Tetragonal Er12V2In3 from first principles

The starting structure is that of Er12Fe2In3 (I4/mmm), with Fe replaced by V.

VASP relaxed the atoms and the lattice in PBE, with PBE PAW potentials (V_pv, In_d, Er_3), a 520 eV cutoff, Gaussian smearing of 0.1 eV and 4×4×4 k-points along the computed cell's own vectors. The spins are collinear and spin–orbit coupling is left out, so no moment has an orbital part. An atom's moment is the part within a sphere round it, so the atoms' moments needn't add up to the cell's. In a test, such moments on V to Ni lay typically 0.2 to 0.4 μB from measured ordered moments. In a test, a search of spin orders like the one below ended with antiparallel spins for three in four known antiferromagnets, and with parallel ones for seven in eight ferromagnets.

Computing times, on virtual CPUs of a shared Intel Xeon server
Method | k-points | Work | Runs | Total CPU time
PBE (VASP) | 4×4×4 | 1 cell of 17 atoms, relaxed | 4 | 4.1 h
A total includes any relaxation, mostly from another method's geometry, and further runs for band edges, spin states, other properties or references, whose cells and meshes can differ.

The 4f electrons of Er are frozen in the core, as in Er³⁺, so no computed moment includes theirs. By Hund's rules the free ion has 9 μB, from spin and orbit together, and a crystal's field can lower that. The PBE formation energy is against the pure elements, each relaxed by the same method, and has no fitted corrections. In a test on known compounds, such values lay typically 0.05 eV per atom from measured enthalpies, and over 0.18 in one case of ten. It doesn't show whether the crystal is stable against other compounds.

Property | Method and value
Net spin moment of the 17-atom cell, without the 4f electrons of Er | PBE gives 1.17 μB
Formation energy | PBE gives −0.109 eV/atom
Volume | PBE gives 27.31 Å³ per atom

In PBE the state given has parallel spins, and no gap or one of under 0.1 eV. Its spins started with sizes of 2.5 μB on V. The crystal was first relaxed from a start with parallel spins, and one other pattern of signs was then tried at that geometry. The first state is the one given. The other had no atom with a moment of 0.1 μB or more, with a net moment of 0.00 μB for this cell, and lay 14 meV per atom of V above it. An order that wasn't tried may lie lower. The relaxation kept the symmetry of the atoms and their starting spins. Any distortions of under 0.02 Å were then averaged out.

The crystal is tetragonal, I4/mmm (No. 139), with a = 9.725 Å, c = 9.817 Å. These and the sites are of the conventional cell, and the computed one has 17 atoms.

Element | Site | Position | Spin moment in PBE, without the 4f electrons of Er (μB)
V | 4e | 0, 0, 0.3836 | 0.53
In | 2a | 0, 0, 0 | 0.01
In | 4c | 0, 1/2, 0 | 0.00
Er | 8h | 0.3006, 0.3006, 0 | −0.01
Er | 16n | 0, 0.2504, 0.2081 | 0.00